Monoclinic Sn4Ge4Se7Te from first principles

The starting structure is that of GeSe (Pnma), with 1/8 of the Se replaced by Te and 1/2 of the Ge replaced by Sn in one ordered arrangement.

We optimised the atoms and lattice with plane-wave rVV10 in our DFT code, keeping the symmetry. We then ran the hybrid HSE06@PBE (GPAW) and r2SCAN (our DFT code) on the result.

Computing times, on virtual CPUs of a shared Intel Xeon (Granite Rapids) server
Method | k-points | One run
rVV10 (our DFT code) | 3×6×2 | 3.5 min on 2 CPUs
r2SCAN (our DFT code) | 3×6×2 | 1.7 min on 2 CPUs
HSE06@PBE (GPAW) | 2×3×1 | not given
One run is the wall time to compute the 16-atom cell from scratch, at fixed geometry with those k-points, plus any analysis of its bands, orbitals and charges, which differs between methods.

The HSE06@PBE k-mesh misses a band edge, which was reached by a step of 0.34 eV along the rVV10 bands. Spin-orbit coupling is left out of the properties listed below, though the crystal holds Te. In rVV10, the valence edge lies off the points of symmetry and was only roughly located, which at times puts the hole mass 10% or more off. The geometry comes from the rVV10 functional, which tends to make lattice constants too large, by up to about 3%.

Property | Method and value
Band gap (eV) | rVV10 gives 0.68, HSE06@PBE gives 1.08, r2SCAN gives 0.91
Formation energy (eV/atom) | rVV10 gives −0.331
Volume per atom (Å³) | rVV10 gives 27.66
Harmonic-mean hole mass (m_e) | rVV10 gives 0.47

In rVV10 the gap is nearly direct; the valence edge is mainly Se p.

The crystal is monoclinic (Pm). Its primitive cell in extended XYZ format, in Å:
16
Lattice="9.0244 0 0.0012 0 -4.1517 0 0.3873 0 -11.8141" pbc="T T T"
Ge 0.741 -2.076 -1.756
Ge 3.055 0 -4.433
Ge 8.712 0 -10.112
Ge 7.576 0 -4.382
Se 2.259 -2.076 -10.22
Se 2.441 0 -1.897
Se 9.081 0 -7.532
Se 4.739 -2.076 -4.208
Se 6.986 -2.076 -10.027
Se 4.564 0 -7.614
Se 0.253 -2.076 -4.322
Sn 4.181 0 -10.395
Sn 1.985 -2.076 -7.369
Sn 5.054 -2.076 -1.393
Sn 6.468 -2.076 -7.257
Te 7.197 0 -1.585